Relaxed structures: CaTaPd6

One point defect at a time was put into CaTaPd6: Ta vacancy; H interstitial. The perfect cell has 32 atoms. Its lattice was held, and the atoms relaxed.

CaTaPd6 (P4/mmm), relaxed in r2SCAN+SOC:
{"group": "P4/mmm", "cell": {"a": 3.999, "c": 8.043}, "sites": [["Ca", "1a", 0, 0, 0], ["Pd", "1c", 0.5, 0.5, 0], ["Pd", "1d", 0.5, 0.5, 0.5], ["Pd", "4i", 0, 0.5, 0.2691], ["Ta", "1b", 0, 0, 0.5]]}

A neutral Ta vacancy in CaTaPd6 (P4/mmm), 32-atom cell, relaxed in r2SCAN:
{"group": "I4/mmm", "cell": {"a": 7.999, "c": 16.088}, "sites": [["Ca", "4d", 0, 0.5, 0.25], ["Ca", "4e", 0, 0, 0.2461], ["Pd", "8f", 0.25, 0.25, 0.25], ["Pd", "8h", 0.244, 0.244, 0.5], ["Pd", "16n", 0, 0.2492, 0.3828], ["Pd", "16n", 0, 0.251, 0.1117], ["Ta", "2b", 0, 0, 0.5], ["Ta", "4c", 0, 0.5, 0]]}

A neutral Ta vacancy in CaTaPd6 (P4/mmm), 32-atom cell, relaxed in PBEsol:
{"group": "I4/mmm", "cell": {"a": 7.941, "c": 15.946}, "sites": [["Ca", "4d", 0, 0.5, 0.25], ["Ca", "4e", 0, 0, 0.2468], ["Pd", "8f", 0.25, 0.25, 0.25], ["Pd", "8h", 0.2453, 0.2453, 0.5], ["Pd", "16n", 0, 0.2494, 0.3825], ["Pd", "16n", 0, 0.2501, 0.1129], ["Ta", "2b", 0, 0, 0.5], ["Ta", "4c", 0, 0.5, 0]]}

A neutral Ta vacancy in CaTaPd6 (P4/mmm), 32-atom cell, relaxed in r2SCAN+SOC:
{"group": "I4/mmm", "cell": {"a": 7.999, "c": 16.086}, "sites": [["Ca", "4d", 0, 0.5, 0.25], ["Ca", "4e", 0, 0, 0.2461], ["Pd", "8f", 0.25, 0.25, 0.25], ["Pd", "8h", 0.2439, 0.2439, 0.5], ["Pd", "16n", 0, 0.2492, 0.3828], ["Pd", "16n", 0, 0.251, 0.1116], ["Ta", "2b", 0, 0, 0.5], ["Ta", "4c", 0, 0.5, 0]]}

A neutral H interstitial in CaTaPd6 (P4/mmm), 32-atom cell, relaxed in r2SCAN:
{"group": "I4mm", "cell": {"a": 7.999, "c": 16.088}, "sites": [["Ca", "8c", 0.2482, 0.2482, 0.7503], ["H", "2a", 0, 0, 0.3555], ["Pd", "2a", 0, 0, 0.0014], ["Pd", "2a", 0, 0, 0.2462], ["Pd", "2a", 0, 0, 0.5014], ["Pd", "2a", 0, 0, 0.7505], ["Pd", "4b", 0, 0.5, 0.0002], ["Pd", "4b", 0, 0.5, 0.2506], ["Pd", "8d", 0, 0.2493, 0.8854], ["Pd", "8d", 0, 0.25, 0.6157], ["Pd", "8d", 0, 0.2511, 0.1164], ["Pd", "8d", 0, 0.2516, 0.385], ["Ta", "8c", 0.2483, 0.2483, 0.0017]]}

A neutral H interstitial in CaTaPd6 (P4/mmm), 32-atom cell, relaxed in PBEsol:
{"group": "I4mm", "cell": {"a": 7.941, "c": 15.946}, "sites": [["Ca", "8c", 0.2483, 0.2483, 0.7502], ["H", "2a", 0, 0, 0.3582], ["Pd", "2a", 0, 0, 0.0013], ["Pd", "2a", 0, 0, 0.2464], ["Pd", "2a", 0, 0, 0.5012], ["Pd", "2a", 0, 0, 0.7505], ["Pd", "4b", 0, 0.5, 0.0003], ["Pd", "4b", 0, 0.5, 0.2505], ["Pd", "8d", 0, 0.2493, 0.8846], ["Pd", "8d", 0, 0.2499, 0.6164], ["Pd", "8d", 0, 0.2511, 0.117], ["Pd", "8d", 0, 0.252, 0.3841], ["Ta", "8c", 0.2484, 0.2484, 0.0016]]}

A neutral H interstitial in CaTaPd6 (P4/mmm), 32-atom cell, relaxed in r2SCAN+SOC:
{"group": "I4mm", "cell": {"a": 7.999, "c": 16.086}, "sites": [["Ca", "8c", 0.2482, 0.2482, 0.7503], ["H", "2a", 0, 0, 0.3555], ["Pd", "2a", 0, 0, 0.0015], ["Pd", "2a", 0, 0, 0.2461], ["Pd", "2a", 0, 0, 0.5014], ["Pd", "2a", 0, 0, 0.7505], ["Pd", "4b", 0, 0.5, 0.0002], ["Pd", "4b", 0, 0.5, 0.2506], ["Pd", "8d", 0, 0.2493, 0.8854], ["Pd", "8d", 0, 0.25, 0.6157], ["Pd", "8d", 0, 0.2511, 0.1164], ["Pd", "8d", 0, 0.2516, 0.385], ["Ta", "8c", 0.2483, 0.2483, 0.0017]]}
